Computed properties of Co6CuNi5 (Immm)

This crystal was built from Co6PtNi5 (Immm) by replacing Pt by Cu.

How was it computed?
VASP relaxed the cell in r2SCAN, with PBE PAW potentials (Co, Ni, Cu), a 500 eV cutoff, Gaussian smearing of 0.1 eV. A copy was also relaxed with PBEsol (VASP) and the machine-learned potential MACE-MPA-0.

Computing times, on virtual CPUs of a shared Intel Xeon server
Method | k-points | One run
r2SCAN (VASP) | 10×10×10 | not given
PBEsol (VASP) | 10×10×10 | not given
MACE-MPA-0 | n/a | under 1 s on 1 CPU
PBEsol+DMFT (w2dynamics) | 10×10×10 | 23 min on 16 CPUs
One run is the wall time to compute the 12-atom cell from scratch, at fixed geometry with those k-points, plus any analysis of its bands, orbitals and charges, which differs between methods. DMFT's k-points and times are for primitive cells, which can have fewer atoms, and one run covers its bands and all the iterations of its loop.

r2SCAN tends to overstate a metal's moments. The spins were started parallel, and another order may lie lower. The k-mesh alone can make changes of about 3% in the density of states, so its trend here is hardly resolved. A review of the runs doubts the density of states from r2SCAN (VASP) and PBEsol (VASP), as the average over energy may be far from the value at the Fermi level itself, and can even change the other way.

Where are the atoms?
The crystal is orthorhombic (Immm). Its primitive cell in POSCAR format:
Co6CuNi5
1.0
3.4791 0 0
-1.7396 3.6413 5.0867
1.7396 -3.6413 5.0867
Co Ni Cu
6 5 1
Direct
0.2464 0.2464 0.7536
0.7536 0.7536 0.2464
0.2522 0.5848 0.0804
0.7478 0.4152 0.9196
0.7478 0.0804 0.5848
0.2522 0.9196 0.4152
0.5 0 0
0 0.1676 0.1676
0 0.8324 0.8324
0.5 0.3322 0.3322
0.5 0.6678 0.6678
0 0.5 0.5

What does the calculation predict?
Formation energy (eV/atom): r2SCAN gives 0.011, PBEsol gives 0.042, MACE-MPA-0 gives 0.042
Spin moment per atom (μB): r2SCAN gives 1.22, PBEsol gives 1.09
Volume per atom (Å³): r2SCAN gives 10.74, PBEsol gives 10.47, MACE-MPA-0 gives 11.05
Bulk modulus (GPa): MACE-MPA-0 gives 212

It has no band gap in r2SCAN, and the states at the Fermi level are mainly Co d and Ni d. Dynamical mean-field theory (PBEsol+DMFT in w2dynamics; U = 7.3 eV and J = 0.88 eV on Co d; U = 8.5 eV and J = 0.93 eV on Ni d) describes the paramagnet at 600 K. Such results depend on U and J. The paramagnet is a metal whose quasiparticles are damped, so its mass enhancement is rough. It has a mass enhancement of 2.7 and unscreened d moments of up to 1.2 μB.

What is known of its stability?
At 0 K, MACE-MPA-0 finds no imaginary vibration in a supercell of 24 atoms.